Relaxed structures: Ag3AuS2

In Ag3AuS2, every Ag atom was replaced by Li, Na, K or Cu. Each began in the structure of Ag3AuS2, and the atoms and the lattice relaxed within its symmetry.

Ag3AuS2 (R32), relaxed in PBEsol (VASP):
{"group": "R32", "cell": {"a": 7.498, "c": 8.396}, "sites": [["Ag", "9e", 0, 0.6115, 0.5], ["Au", "3b", 0, 0, 0.5], ["S", "6c", 0, 0, 0.2278]]}

Ag3AuS2 (R32), relaxed in SG4 (VASP):
{"group": "R32", "cell": {"a": 7.51, "c": 8.397}, "sites": [["Ag", "9d", 0, 0.6089, 0], ["Au", "3a", 0, 0, 0], ["S", "6c", 0, 0, 0.2718]]}

Ag3AuS2 (R32), relaxed in LDA (GPAW):
{"group": "R32", "cell": {"a": 7.42, "c": 8.232}, "sites": [["Ag", "9d", 0, 0.6166, 0], ["Au", "3a", 0, 0, 0], ["S", "6c", 0, 0, 0.278]]}

Li3AuS2 (R32), unstable to distortion according to a learned potential, relaxed in SG4 (VASP):
{"group": "R32", "cell": {"a": 7.016, "c": 9.179}, "sites": [["Au", "3a", 0, 0, 0], ["Li", "9d", 0, 0.6181, 0], ["S", "6c", 0, 0, 0.2488]]}

Li3AuS2 (R32), unstable to distortion according to a learned potential, relaxed in LDA (GPAW):
{"group": "R32", "cell": {"a": 6.934, "c": 9.097}, "sites": [["Au", "3a", 0, 0, 0], ["Li", "9d", 0, 0.6236, 0], ["S", "6c", 0, 0, 0.2509]]}

Li3AuS2 (R32), unstable to distortion according to a learned potential, relaxed in r2SCAN (VASP):
{"group": "R32", "cell": {"a": 7.026, "c": 9.234}, "sites": [["Au", "3a", 0, 0, 0], ["Li", "9d", 0, 0.6199, 0], ["S", "6c", 0, 0, 0.2492]]}

Li3AuS2 (R32), unstable to distortion according to a learned potential, relaxed in HSE06 (VASP):
{"group": "R32", "cell": {"a": 7.055, "c": 9.232}, "sites": [["Au", "3b", 0, 0, 0.5], ["Li", "9e", 0, 0.6124, 0.5], ["S", "6c", 0, 0, 0.2509]]}

Na3AuS2 (R32), unstable to distortion according to a learned potential, relaxed in PBEsol (VASP):
{"group": "R32", "cell": {"a": 7.764, "c": 10.15}, "sites": [["Au", "3b", 0, 0, 0.5], ["Na", "9e", 0, 0.6288, 0.5], ["S", "6c", 0, 0, 0.2751]]}

Na3AuS2 (R32), unstable to distortion according to a learned potential, relaxed in SG4 (VASP):
{"group": "R32", "cell": {"a": 7.792, "c": 10.157}, "sites": [["Au", "3a", 0, 0, 0], ["Na", "9d", 0, 0.6276, 0], ["S", "6c", 0, 0, 0.2247]]}

Na3AuS2 (R32), unstable to distortion according to a learned potential, relaxed in LDA (GPAW):
{"group": "R32", "cell": {"a": 7.626, "c": 10.042}, "sites": [["Au", "3b", 0, 0, 0.5], ["Na", "9e", 0, 0.6307, 0.5], ["S", "6c", 0, 0, 0.273]]}

Na3AuS2 (R32), unstable to distortion according to a learned potential, relaxed in r2SCAN (VASP):
{"group": "R32", "cell": {"a": 7.757, "c": 10.174}, "sites": [["Au", "3b", 0, 0, 0.5], ["Na", "9e", 0, 0.6306, 0.5], ["S", "6c", 0, 0, 0.2742]]}

Na3AuS2 (R32), unstable to distortion according to a learned potential, relaxed in HSE06 (VASP):
{"group": "R32", "cell": {"a": 7.82, "c": 10.158}, "sites": [["Au", "3b", 0, 0, 0.5], ["Na", "9e", 0, 0.6259, 0.5], ["S", "6c", 0, 0, 0.2739]]}

K3AuS2 (R32), unstable to distortion according to a learned potential, relaxed in SG4 (VASP):
{"group": "R32", "cell": {"a": 8.571, "c": 11.169}, "sites": [["Au", "3b", 0, 0, 0.5], ["K", "9e", 0, 0.636, 0.5], ["S", "6c", 0, 0, 0.2948]]}

K3AuS2 (R32), unstable to distortion according to a learned potential, relaxed in LDA (GPAW):
{"group": "R32", "cell": {"a": 8.352, "c": 10.992}, "sites": [["Au", "3a", 0, 0, 0], ["K", "9d", 0, 0.6381, 0], ["S", "6c", 0, 0, 0.208]]}

K3AuS2 (R32), unstable to distortion according to a learned potential, relaxed in r2SCAN (VASP):
{"group": "R32", "cell": {"a": 8.593, "c": 11.224}, "sites": [["Au", "3a", 0, 0, 0], ["K", "9d", 0, 0.638, 0], ["S", "6c", 0, 0, 0.2054]]}

K3AuS2 (R32), unstable to distortion according to a learned potential, relaxed in HSE06 (VASP):
{"group": "R32", "cell": {"a": 8.649, "c": 11.189}, "sites": [["Au", "3a", 0, 0, 0], ["K", "9d", 0, 0.6349, 0], ["S", "6c", 0, 0, 0.206]]}

Cu3AuS2 (R32), relaxed in SG4 (VASP):
{"group": "R32", "cell": {"a": 6.903, "c": 7.921}, "sites": [["Au", "3b", 0, 0, 0.5], ["Cu", "9e", 0, 0.6081, 0.5], ["S", "6c", 0, 0, 0.2105]]}

Cu3AuS2 (R32), relaxed in LDA (GPAW):
{"group": "R32", "cell": {"a": 6.829, "c": 7.861}, "sites": [["Au", "3b", 0, 0, 0.5], ["Cu", "9e", 0, 0.6131, 0.5], ["S", "6c", 0, 0, 0.2077]]}

Na3AuS2 (R32), held on the lattice of Ag3AuS2, relaxed in PBEsol (VASP):
{"group": "R32", "cell": {"a": 7.499, "c": 8.395}, "sites": [["Au", "3a", 0, 0, 0], ["Na", "9d", 0, 0.6441, 0], ["S", "6c", 0, 0, 0.2685]]}

Na3AuS2 (R32), held on the lattice of Ag3AuS2, relaxed in SG4 (VASP):
{"group": "R32", "cell": {"a": 7.509, "c": 8.398}, "sites": [["Au", "3a", 0, 0, 0], ["Na", "9d", 0, 0.6432, 0], ["S", "6c", 0, 0, 0.2681]]}

Na3AuS2 (R32), held on the lattice of Ag3AuS2, relaxed in LDA (GPAW):
{"group": "R32", "cell": {"a": 7.42, "c": 8.231}, "sites": [["Au", "3a", 0, 0, 0], ["Na", "9d", 0, 0.6464, 0], ["S", "6c", 0, 0, 0.2744]]}

Na3AuS2 (R32), held on the lattice of Ag3AuS2, relaxed in r2SCAN (VASP):
{"group": "R32", "cell": {"a": 7.596, "c": 8.547}, "sites": [["Au", "3b", 0, 0, 0.5], ["Na", "9e", 0, 0.6449, 0.5], ["S", "6c", 0, 0, 0.2344]]}

Na3AuS2 (R32), held on the lattice of Ag3AuS2, relaxed in HSE06 (VASP) (doubtful: a control may not isolate what it is meant to, or may not be quite as described):
{"group": "R32", "cell": {"a": 7.888, "c": 8.77}, "sites": [["Au", "3a", 0, 0, 0], ["Na", "9d", 0, 0.6361, 0], ["S", "6c", 0, 0, 0.2597]]}
